Relaxed structures: BaRu4Sb12

In BaRu4Sb12, one Ru atom in 8 was replaced by Fe, Ni or Pt. All runs used one cell of 34 atoms, in which the atoms and the lattice relaxed.

BaRu4Sb12 (Im-3), relaxed in PBEsol:
{"group": "Im-3", "cell": {"a": 9.305}, "sites": [["Ba", "2a", 0, 0, 0], ["Ru", "8c", 0.25, 0.25, 0.25], ["Sb", "24g", 0, 0.1602, 0.3436]]}

Fe substituting for Ru in BaRu4Sb12 (Im-3), 1 in 8, spin-polarized, relaxed in PBEsol:
{"group": "R-3", "cell": {"a": 13.127, "c": 16.094}, "sites": [["Ba", "6c", 0, 0, 0.2518], ["Fe", "3a", 0, 0, 0], ["Ru", "3b", 0, 0, 0.5], ["Ru", "9d", 0, 0.5, 0.5], ["Ru", "9e", 0, 0.5, 0], ["Sb", "18f", 0.0065, 0.8354, 0.0812], ["Sb", "18f", 0.0082, 0.8321, 0.5819], ["Sb", "18f", 0.0502, 0.445, 0.3553], ["Sb", "18f", 0.0516, 0.4459, 0.8554]]}

Fe substituting for Ru in BaRu4Sb12 (Im-3), 1 in 8, spin-polarized, relaxed in r2SCAN (doubtful):
{"group": "R-3", "cell": {"a": 13.28, "c": 16.232}, "sites": [["Ba", "6c", 0, 0, 0.2503], ["Fe", "3a", 0, 0, 0], ["Ru", "3b", 0, 0, 0.5], ["Ru", "9d", 0, 0.5, 0.5], ["Ru", "9e", 0, 0.5, 0], ["Sb", "18f", 0.0086, 0.8326, 0.5824], ["Sb", "18f", 0.0093, 0.8298, 0.0832], ["Sb", "18f", 0.0509, 0.4457, 0.8554], ["Sb", "18f", 0.0526, 0.4467, 0.3553]]}

Ni substituting for Ru in BaRu4Sb12 (Im-3), 1 in 8, relaxed in PBEsol:
{"group": "R-3", "cell": {"a": 13.121, "c": 16.116}, "sites": [["Ba", "6c", 0, 0, 0.2523], ["Ni", "3a", 0, 0, 0], ["Ru", "3b", 0, 0, 0.5], ["Ru", "9d", 0, 0.5, 0.5], ["Ru", "9e", 0, 0.5, 0], ["Sb", "18f", 0.0077, 0.8335, 0.0822], ["Sb", "18f", 0.0085, 0.8326, 0.5823], ["Sb", "18f", 0.0513, 0.4459, 0.3556], ["Sb", "18f", 0.0515, 0.4459, 0.8558]]}

Ni substituting for Ru in BaRu4Sb12 (Im-3), 1 in 8, relaxed in r2SCAN:
{"group": "R-3", "cell": {"a": 13.228, "c": 16.241}, "sites": [["Ba", "6c", 0, 0, 0.2521], ["Ni", "3a", 0, 0, 0], ["Ru", "3b", 0, 0, 0.5], ["Ru", "9d", 0, 0.5, 0.5], ["Ru", "9e", 0, 0.5, 0], ["Sb", "18f", 0.0085, 0.833, 0.0823], ["Sb", "18f", 0.0091, 0.8325, 0.5822], ["Sb", "18f", 0.0511, 0.446, 0.3552], ["Sb", "18f", 0.0512, 0.4459, 0.8554]]}

Pt substituting for Ru in BaRu4Sb12 (Im-3), 1 in 8, relaxed in PBEsol:
{"group": "R-3", "cell": {"a": 13.173, "c": 16.141}, "sites": [["Ba", "6c", 0, 0, 0.2513], ["Pt", "3a", 0, 0, 0], ["Ru", "3b", 0, 0, 0.5], ["Ru", "9d", 0, 0.5, 0.5], ["Ru", "9e", 0, 0.5, 0], ["Sb", "18f", 0.008, 0.8326, 0.5824], ["Sb", "18f", 0.0096, 0.8292, 0.0842], ["Sb", "18f", 0.0513, 0.4457, 0.8559], ["Sb", "18f", 0.0527, 0.4465, 0.356]]}

Pt substituting for Ru in BaRu4Sb12 (Im-3), 1 in 8, relaxed in r2SCAN:
{"group": "R-3", "cell": {"a": 13.274, "c": 16.266}, "sites": [["Ba", "6c", 0, 0, 0.2513], ["Pt", "3a", 0, 0, 0], ["Ru", "3b", 0, 0, 0.5], ["Ru", "9d", 0, 0.5, 0.5], ["Ru", "9e", 0, 0.5, 0], ["Sb", "18f", 0.0086, 0.8326, 0.5823], ["Sb", "18f", 0.01, 0.8292, 0.0842], ["Sb", "18f", 0.051, 0.4459, 0.8555], ["Sb", "18f", 0.0523, 0.4466, 0.3555]]}
